WMoSe2Te2 (Imm2)

The starting structure is that of MoSe2 (P6_3/mmc), with 1/2 of the Mo replaced by W and 1/2 of the Se replaced by Te in one ordered arrangement.

The geometry is from PBE+D3(BJ) (VASP, 450 eV cutoff) under symmetry constraints. Values from the machine-learned potential PET-MAD-S 1.6+D3(BJ) follow a separate relaxation.

Computing times, on virtual CPUs of a shared server
Method | k-points | One run
PBE+D3(BJ) (VASP) | 8×8×8 | 3.8 min on 8 CPUs
PET-MAD-S 1.6+D3(BJ) | n/a | under 1 s on 1 CPU
One run is the wall time to compute the 12-atom cell from scratch, at fixed geometry with those k-points, plus any analysis of its bands, orbitals and charges, which differs between methods.

The crystal is orthorhombic (Imm2). Its primitive cell in POSCAR format:
WMoSe2Te2
1.0
-3.3894 0 0
0 0 -5.843
1.6947 -13.3734 -2.9215
Se Mo Te W
4 2 4 2
Direct
0.1891 0.1282 0.3782
0.938 0.7473 0.8761
0.062 0.6234 0.1239
0.8109 0.5063 0.6218
0 0.3594 0
0.5 0.8427 0
0.4311 0.2532 0.8621
0.5689 0.1154 0.1379
0.3208 0.9923 0.6416
0.6792 0.6339 0.3584
0.7497 0.8993 0.4993
0.2503 0.3986 0.5007

Property | Method and value
Formation energy (eV/atom) | PBE+D3(BJ) gives −0.381, PET-MAD-S 1.6+D3(BJ) gives −0.431
Bulk modulus (GPa) | PET-MAD-S 1.6+D3(BJ) gives 38

mBJ in the program VASP has no result, as it failed a test of convergence.

At 0 K, PET-MAD-S 1.6+D3(BJ) finds no imaginary vibration in a supercell of 24 atoms.